Relaxed structures: TiS2

The amount of Al in a sheet of TiS2 was varied, by putting it in place of one Ti atom in cells of 36, 21 and 12 atoms. In each cell the atoms and the in-plane lattice relaxed.

Al substituting for Ti in a sheet of TiS2, 8.33% Al, relaxed in PBEsol (Quantum ESPRESSO):
36
Lattice="0 11.6132 0 -10.0573 -5.8066 0 0 0 15.8623" pbc="T T F"
S -8.375 -4.835 6.514
S -6.7 -1.932 6.509
S -3.354 -1.937 6.507
S -8.38 0.962 6.509
S -5.034 0.97 6.509
S -1.682 0.971 6.514
S -6.703 3.87 6.507
S -3.357 3.875 6.509
S 0 3.873 6.507
S -5.023 6.777 6.509
S -1.677 6.768 6.509
S 0 9.67 6.514
Ti -8.39 -2.918 7.931
Ti -5.029 -2.903 7.931
Ti -6.705 0 7.931
Ti -3.335 0 7.931
Al 0 0 7.931
Ti -8.39 2.918 7.931
Ti -5.029 2.903 7.931
Ti -1.668 2.888 7.931
Ti -6.722 5.807 7.931
Ti -3.352 5.807 7.931
Ti 0 5.807 7.931
Ti -1.668 8.725 7.931
S -1.682 -0.971 9.348
S 0 1.943 9.348
S -8.375 4.835 9.348
S -6.703 -3.87 9.355
S -8.38 -0.962 9.353
S -5.034 -0.97 9.353
S -6.7 1.932 9.353
S -3.354 1.937 9.355
S -5.023 4.836 9.353
S -1.677 4.845 9.353
S -3.357 7.738 9.353
S 0 7.74 9.355

Al substituting for Ti in a sheet of TiS2, 14.3% Al, relaxed in PBEsol (Quantum ESPRESSO):
21
Lattice="8.3669 -2.8984 0 -1.6734 8.6951 0 0 0 15.8623" pbc="T T F"
S 6.687 -1.929 6.508
S 1.68 0.97 6.508
S 5.02 0.966 6.502
S 0.01 3.861 6.505
S 3.345 3.875 6.505
S 6.694 3.857 6.508
S 1.665 6.756 6.505
Al 0 0 7.931
Ti 3.333 0.009 7.925
Ti 6.692 -0.016 7.925
Ti 1.659 2.891 7.937
Ti 5.034 2.905 7.925
Ti 0.001 5.813 7.937
Ti 3.36 5.788 7.937
S 5.028 -0.959 9.357
S 0 1.94 9.354
S 3.348 1.922 9.357
S 6.684 1.936 9.357
S 1.673 4.831 9.361
S 5.014 4.827 9.354
S 0.007 7.726 9.354

Al substituting for Ti in a sheet of TiS2, 25% Al, relaxed in PBEsol (Quantum ESPRESSO):
12
Lattice="6.6819 0 0 -3.3409 5.7867 0 0 0 15.8623" pbc="T T F"
S 1.676 0.968 6.508
S 5.006 0.968 6.508
S 0 3.858 6.486
S 3.341 3.851 6.508
Al 0 0 7.931
Ti 3.341 0 7.931
Ti -1.67 2.893 7.931
Ti 1.67 2.893 7.931
S 0 1.935 9.354
S 3.341 1.929 9.376
S -1.665 4.819 9.354
S 1.665 4.819 9.354
